Relaxed structures: Hf2TiSe3Te3

In Hf2TiSe3Te3, one Te atom in 12 (site 1 of 3) was replaced by Sb, I or Bi. All runs used one cell of 36 atoms, in which the atoms and the lattice relaxed.

Hf2TiSe3Te3 (P3m1), relaxed in r2SCAN+D3(BJ):
{"group": "P3m1", "cell": {"a": 3.787, "c": 19.478}, "sites": [["Hf", "1a", 0, 0, 0.3346], ["Hf", "1a", 0, 0, 0.9936], ["Se", "1b", "1/3", "2/3", 0.4138], ["Se", "1c", "2/3", "1/3", 0.2553], ["Se", "1c", "2/3", "1/3", 0.9167], ["Te", "1b", "1/3", "2/3", 0.0892], ["Te", "1b", "1/3", "2/3", 0.7527], ["Te", "1c", "2/3", "1/3", 0.5785], ["Ti", "1a", 0, 0, 0.6655]]}

Hf2TiSe3Te3 (P3m1), relaxed in rVV10:
{"group": "P3m1", "cell": {"a": 3.829, "c": 19.497}, "sites": [["Hf", "1a", 0, 0, 0.3344], ["Hf", "1a", 0, 0, 0.994], ["Se", "1b", "1/3", "2/3", 0.4152], ["Se", "1c", "2/3", "1/3", 0.2535], ["Se", "1c", "2/3", "1/3", 0.9156], ["Te", "1b", "1/3", "2/3", 0.0912], ["Te", "1b", "1/3", "2/3", 0.7541], ["Te", "1c", "2/3", "1/3", 0.5768], ["Ti", "1a", 0, 0, 0.6653]]}

Sb substituting for Te (site 1 of 3) in Hf2TiSe3Te3 (P3m1), 1 in 12, relaxed in r2SCAN+D3(BJ):
{"group": "P3m1", "cell": {"a": 7.541, "c": 19.534}, "sites": [["Hf", "1b", "1/3", "2/3", 0.3343], ["Hf", "1b", "1/3", "2/3", 0.9933], ["Hf", "3d", 0.3307, 0.1654, 0.993], ["Hf", "3d", 0.3333, 0.1667, 0.3347], ["Sb", "1a", 0, 0, 0.0938], ["Se", "1a", 0, 0, 0.4141], ["Se", "1c", "2/3", "1/3", 0.2554], ["Se", "1c", "2/3", "1/3", 0.9169], ["Se", "3d", 0.0002, 0.5001, 0.4141], ["Se", "3d", 0.1664, 0.3327, 0.2553], ["Se", "3d", 0.1675, 0.3349, 0.9159], ["Te", "1a", 0, 0, 0.7527], ["Te", "1c", "2/3", "1/3", 0.5781], ["Te", "3d", 0, 0.5, 0.7526], ["Te", "3d", 0.0006, 0.5003, 0.0896], ["Te", "3d", 0.1666, 0.3333, 0.5781], ["Ti", "1b", "1/3", "2/3", 0.6653], ["Ti", "3d", 0.3334, 0.1667, 0.6653]]}

Sb substituting for Te (site 1 of 3) in Hf2TiSe3Te3 (P3m1), 1 in 12, relaxed in rVV10:
{"group": "P3m1", "cell": {"a": 7.624, "c": 19.56}, "sites": [["Hf", "1b", "1/3", "2/3", 0.3341], ["Hf", "1b", "1/3", "2/3", 0.9934], ["Hf", "3d", 0.3308, 0.1654, 0.9931], ["Hf", "3d", 0.3334, 0.1667, 0.3348], ["Sb", "1a", 0, 0, 0.0961], ["Se", "1a", 0, 0, 0.4156], ["Se", "1c", "2/3", "1/3", 0.2538], ["Se", "1c", "2/3", "1/3", 0.9154], ["Se", "3d", 0.0003, 0.5002, 0.4156], ["Se", "3d", 0.1663, 0.3325, 0.2537], ["Se", "3d", 0.1674, 0.3348, 0.9145], ["Te", "1a", 0, 0, 0.754], ["Te", "1c", "2/3", "1/3", 0.5765], ["Te", "3d", 0, 0.5, 0.7539], ["Te", "3d", 0.0004, 0.5002, 0.0915], ["Te", "3d", 0.1666, 0.3333, 0.5764], ["Ti", "1b", "1/3", "2/3", 0.6651], ["Ti", "3d", 0.3334, 0.1667, 0.6651]]}

I substituting for Te (site 1 of 3) in Hf2TiSe3Te3 (P3m1), 1 in 12, relaxed in r2SCAN+D3(BJ):
{"group": "P3m1", "cell": {"a": 7.571, "c": 19.476}, "sites": [["Hf", "1b", "1/3", "2/3", 0.335], ["Hf", "1b", "1/3", "2/3", 0.9941], ["Hf", "3d", 0.3335, 0.1668, 0.335], ["Hf", "3d", 0.3416, 0.1708, 0.9928], ["I", "1a", 0, 0, 0.0907], ["Se", "1a", 0, 0, 0.414], ["Se", "1c", "2/3", "1/3", 0.2554], ["Se", "1c", "2/3", "1/3", 0.9136], ["Se", "3d", 0.0002, 0.5001, 0.414], ["Se", "3d", 0.1652, 0.3304, 0.9173], ["Se", "3d", 0.1667, 0.3335, 0.2553], ["Te", "1a", 0, 0, 0.7526], ["Te", "1c", "2/3", "1/3", 0.5786], ["Te", "3d", 0.0002, 0.5001, 0.7526], ["Te", "3d", 0.1666, 0.3333, 0.5785], ["Te", "3d", 0.5006, 0.0012, 0.0893], ["Ti", "1b", "1/3", "2/3", 0.6654], ["Ti", "3d", 0.3332, 0.1666, 0.6654]]}

I substituting for Te (site 1 of 3) in Hf2TiSe3Te3 (P3m1), 1 in 12, relaxed in rVV10:
{"group": "P3m1", "cell": {"a": 7.658, "c": 19.502}, "sites": [["Hf", "1b", "1/3", "2/3", 0.3348], ["Hf", "1b", "1/3", "2/3", 0.9944], ["Hf", "3d", 0.3335, 0.1668, 0.3346], ["Hf", "3d", 0.3422, 0.1711, 0.9932], ["I", "1a", 0, 0, 0.0926], ["Se", "1a", 0, 0, 0.4153], ["Se", "1c", "2/3", "1/3", 0.2536], ["Se", "1c", "2/3", "1/3", 0.9124], ["Se", "3d", 0.0001, 0.5001, 0.4153], ["Se", "3d", 0.1652, 0.3303, 0.9163], ["Se", "3d", 0.1668, 0.3336, 0.2536], ["Te", "1a", 0, 0, 0.754], ["Te", "1c", "2/3", "1/3", 0.5769], ["Te", "3d", 0.0003, 0.5002, 0.7539], ["Te", "3d", 0.1666, 0.3333, 0.5768], ["Te", "3d", 0.5005, 0.001, 0.0913], ["Ti", "1b", "1/3", "2/3", 0.6651], ["Ti", "3d", 0.3331, 0.1666, 0.6652]]}

Bi substituting for Te (site 1 of 3) in Hf2TiSe3Te3 (P3m1), 1 in 12, relaxed in r2SCAN+D3(BJ):
{"group": "P3m1", "cell": {"a": 7.535, "c": 19.62}, "sites": [["Bi", "1a", 0, 0, 0.0992], ["Hf", "1b", "1/3", "2/3", 0.3358], ["Hf", "1b", "1/3", "2/3", 0.9922], ["Hf", "3d", 0.3335, 0.1667, 0.9909], ["Hf", "3d", 0.3335, 0.1668, 0.3359], ["Se", "1a", 0, 0, 0.4148], ["Se", "1c", "2/3", "1/3", 0.2565], ["Se", "1c", "2/3", "1/3", 0.9149], ["Se", "3d", 0.1667, 0.3333, 0.2567], ["Se", "3d", 0.1671, 0.3343, 0.9151], ["Se", "3d", 0.5, 0, 0.415], ["Te", "1a", 0, 0, 0.7521], ["Te", "1c", "2/3", "1/3", 0.5782], ["Te", "3d", 0.0001, 0.5, 0.7521], ["Te", "3d", 0.0006, 0.5003, 0.0882], ["Te", "3d", 0.1666, 0.3333, 0.5782], ["Ti", "1b", "1/3", "2/3", 0.665], ["Ti", "3d", 0.3334, 0.1667, 0.6651]]}

Bi substituting for Te (site 1 of 3) in Hf2TiSe3Te3 (P3m1), 1 in 12, relaxed in rVV10:
{"group": "P3m1", "cell": {"a": 7.616, "c": 19.664}, "sites": [["Bi", "1a", 0, 0, 0.1019], ["Hf", "1b", "1/3", "2/3", 0.3356], ["Hf", "1b", "1/3", "2/3", 0.9924], ["Hf", "3d", 0.3336, 0.1668, 0.3358], ["Hf", "3d", 0.3339, 0.1669, 0.991], ["Se", "1a", 0, 0, 0.4161], ["Se", "1c", "2/3", "1/3", 0.2548], ["Se", "1c", "2/3", "1/3", 0.9133], ["Se", "3d", 0, 0.5, 0.4164], ["Se", "3d", 0.1666, 0.3333, 0.2551], ["Se", "3d", 0.1671, 0.3342, 0.9138], ["Te", "1a", 0, 0, 0.7533], ["Te", "1c", "2/3", "1/3", 0.5766], ["Te", "3d", 0.0001, 0.5001, 0.7533], ["Te", "3d", 0.0004, 0.5002, 0.0902], ["Te", "3d", 0.1666, 0.3332, 0.5766], ["Ti", "1b", "1/3", "2/3", 0.6648], ["Ti", "3d", 0.3334, 0.1667, 0.6648]]}
